Relaxed structures: Fe4IrRhSi2

In Fe4IrRhSi2, every Fe atom was replaced by Cr, Mn, Co or Ru. Each began in the structure of Fe4IrRhSi2, and the atoms and the lattice relaxed within its symmetry.

Fe4IrRhSi2 (P-4m2), spin-polarized, relaxed in r2SCAN:
{"group": "P-4m2", "cell": {"a": 4.084, "c": 5.798}, "sites": [["Fe", "1a", 0, 0, 0], ["Fe", "1c", 0.5, 0.5, 0.5], ["Fe", "2g", 0, 0.5, 0.2483], ["Ir", "1d", 0, 0, 0.5], ["Rh", "1b", 0.5, 0.5, 0], ["Si", "2g", 0, 0.5, 0.752]]}

Fe4IrRhSi2 (P-4m2), spin-polarized, relaxed in HSE06:
{"group": "P-4m2", "cell": {"a": 4.066, "c": 5.977}, "sites": [["Fe", "1a", 0, 0, 0], ["Fe", "1c", 0.5, 0.5, 0.5], ["Fe", "2g", 0, 0.5, 0.2474], ["Ir", "1d", 0, 0, 0.5], ["Rh", "1b", 0.5, 0.5, 0], ["Si", "2g", 0, 0.5, 0.7508]]}

Cr4IrRhSi2 (P-4m2), spin-polarized, relaxed in r2SCAN (doubtful):
{"group": "P-4m2", "cell": {"a": 4.182, "c": 5.884}, "sites": [["Cr", "1a", 0, 0, 0], ["Cr", "1c", 0.5, 0.5, 0.5], ["Cr", "2g", 0, 0.5, 0.246], ["Ir", "1d", 0, 0, 0.5], ["Rh", "1b", 0.5, 0.5, 0], ["Si", "2g", 0, 0.5, 0.751]]}

Co4IrRhSi2 (P-4m2), spin-polarized, unstable to distortion according to a learned potential, relaxed in r2SCAN (doubtful: it relaxed to a cell whose proportions differ from the given one's by over 8%):
{"group": "P-4m2", "cell": {"a": 4.054, "c": 5.748}, "sites": [["Co", "1a", 0, 0, 0], ["Co", "1c", 0.5, 0.5, 0.5], ["Co", "2g", 0, 0.5, 0.2476], ["Ir", "1d", 0, 0, 0.5], ["Rh", "1b", 0.5, 0.5, 0], ["Si", "2g", 0, 0.5, 0.7509]]}

Co4IrRhSi2 (P-4m2), spin-polarized, unstable to distortion according to a learned potential, relaxed in HSE06 (doubtful: it relaxed to a cell whose proportions differ from the given one's by over 8%):
{"group": "P-4m2", "cell": {"a": 4.084, "c": 5.76}, "sites": [["Co", "1a", 0, 0, 0], ["Co", "1c", 0.5, 0.5, 0.5], ["Co", "2g", 0, 0.5, 0.2473], ["Ir", "1d", 0, 0, 0.5], ["Rh", "1b", 0.5, 0.5, 0], ["Si", "2g", 0, 0.5, 0.7498]]}

Ru4IrRhSi2 (P-4m2), unstable to distortion according to a learned potential, relaxed in r2SCAN:
{"group": "P-4m2", "cell": {"a": 4.505, "c": 5.384}, "sites": [["Ir", "1d", 0, 0, 0.5], ["Rh", "1b", 0.5, 0.5, 0], ["Ru", "1a", 0, 0, 0], ["Ru", "1c", 0.5, 0.5, 0.5], ["Ru", "2g", 0, 0.5, 0.1945], ["Si", "2g", 0, 0.5, 0.7169]]}

Ru4IrRhSi2 (P-4m2), unstable to distortion according to a learned potential, relaxed in HSE06:
{"group": "P-4m2", "cell": {"a": 4.444, "c": 5.398}, "sites": [["Ir", "1d", 0, 0, 0.5], ["Rh", "1b", 0.5, 0.5, 0], ["Ru", "1a", 0, 0, 0], ["Ru", "1c", 0.5, 0.5, 0.5], ["Ru", "2g", 0, 0.5, 0.2253], ["Si", "2g", 0, 0.5, 0.7413]]}

Ru4IrRhSi2 (P-4m2), held on the lattice of Fe4IrRhSi2, spin-polarized, relaxed in PBEsol:
{"group": "P-4m2", "cell": {"a": 4.068, "c": 5.71}, "sites": [["Ir", "1d", 0, 0, 0.5], ["Rh", "1b", 0.5, 0.5, 0], ["Ru", "1a", 0, 0, 0], ["Ru", "1c", 0.5, 0.5, 0.5], ["Ru", "2g", 0, 0.5, 0.2455], ["Si", "2g", 0, 0.5, 0.7527]]}

Ru4IrRhSi2 (P-4m2), held on the lattice of Fe4IrRhSi2, spin-polarized, relaxed in r2SCAN (doubtful):
{"group": "P-4m2", "cell": {"a": 4.084, "c": 5.798}, "sites": [["Ir", "1d", 0, 0, 0.5], ["Rh", "1b", 0.5, 0.5, 0], ["Ru", "1a", 0, 0, 0], ["Ru", "1c", 0.5, 0.5, 0.5], ["Ru", "2g", 0, 0.5, 0.2466], ["Si", "2g", 0, 0.5, 0.7512]]}

Ru4IrRhSi2 (P-4m2), held on the lattice of Fe4IrRhSi2, spin-polarized, relaxed in HSE06 (doubtful):
{"group": "P-4m2", "cell": {"a": 4.074, "c": 6.03}, "sites": [["Ir", "1d", 0, 0, 0.5], ["Rh", "1b", 0.5, 0.5, 0], ["Ru", "1a", 0, 0, 0], ["Ru", "1c", 0.5, 0.5, 0.5], ["Ru", "2g", 0, 0.5, 0.2459], ["Si", "2g", 0, 0.5, 0.7488]]}
